Magnetic moments of K2FeGe2O6 (C2221)

The starting structure is that of K2ZnGe2O6 (C2221), with Zn replaced by Fe.

VASP relaxed the atoms and the lattice in PBE+U, with PBE PAW potentials (O, K_sv, Fe_pv, Ge_d), a 520 eV cutoff, Gaussian smearing of 0.05 eV, U = 5.3 eV on Fe d and 4×4×2 k-points along the computed cell's own vectors. r2SCAN was run once at that geometry, with no U, from the same starting spins. The spins are collinear and spin–orbit coupling is left out, so no moment has an orbital part. An atom's moment is the part within a sphere round it, so the atoms' moments needn't add up to the cell's. In a test, such moments on V to Ni lay typically 0.2 to 0.4 μB from measured ordered moments. In a test, a search of spin orders like the one below ended with antiparallel spins for three in four known antiferromagnets, and with parallel ones for seven in eight ferromagnets.

Computing times, on virtual CPUs of a shared server
Method | k-points | Work | Runs | Total CPU time
PBE+U (VASP) | 4×4×2 | 1 cell of 22 atoms, relaxed | 6 | 5.3 h
r2SCAN (VASP) | 4×4×2 | 1 cell of 22 atoms, fixed geometry | 1 | 70 min
A total includes any relaxation, mostly from another method's geometry, and further runs for band edges, spin states, other properties or references, whose cells and meshes can differ.

The PBE+U formation energy is against the pure elements, each relaxed by the same method but with no U on Fe. It includes the fitted corrections of Wang et al. (2021) that the Materials Project uses: −0.687 eV for each O and −2.256 eV for each Fe. In a test on known compounds, such values lay typically 0.05 eV per atom from measured enthalpies, and over 0.18 in one case of ten. It doesn't show whether the crystal is stable against other compounds.

Property | Method and value
Net spin moment of the 22-atom cell | PBE+U gives 8.00 μB, r2SCAN gives 8.00 μB
Formation energy | PBE+U gives −2.063 eV/atom
Volume | PBE+U gives 16.80 Å³ per atom

In PBE+U the state given has parallel spins, and a gap at the computed k-points. Its spins started with sizes of 5 μB on Fe. The crystal was first relaxed from a start with parallel spins, and one other pattern of signs was then tried at that geometry. The first state is the one given. The other had antiparallel spins that cancel, and lay within 1 meV per atom of Fe of it, above or below. So small a difference leaves the true order open. The relaxation kept the symmetry of the atoms and their starting spins. Any distortions of under 0.02 Å were then averaged out.

The crystal is orthorhombic, C2221 (No. 20), with a = 6.637 Å, b = 10.273 Å, c = 10.845 Å. These and the sites are of the conventional cell, and the computed one has 22 atoms.

Element | Site | Position | Spin moment in PBE+U (μB) | Spin moment in r2SCAN (μB)
O | 8c | 0.2133, 0.1570, 0.1922 | 0.03 | 0.05
O | 8c | 0.1261, 0.4009, 0.3805 | 0.03 | 0.06
O | 4a | 0.0128, 0, 0 | 0.00 | 0.00
O | 4b | 0, 0.0870, 3/4 | 0.00 | 0.00
K | 8c | 0.0897, 0.6724, 0.0817 | 0.00 | 0.00
Fe | 4b | 0, 0.2862, 1/4 | 3.71 | 3.59
Ge | 8c | 0.1601, 0.0012, 0.8575 | 0.01 | 0.01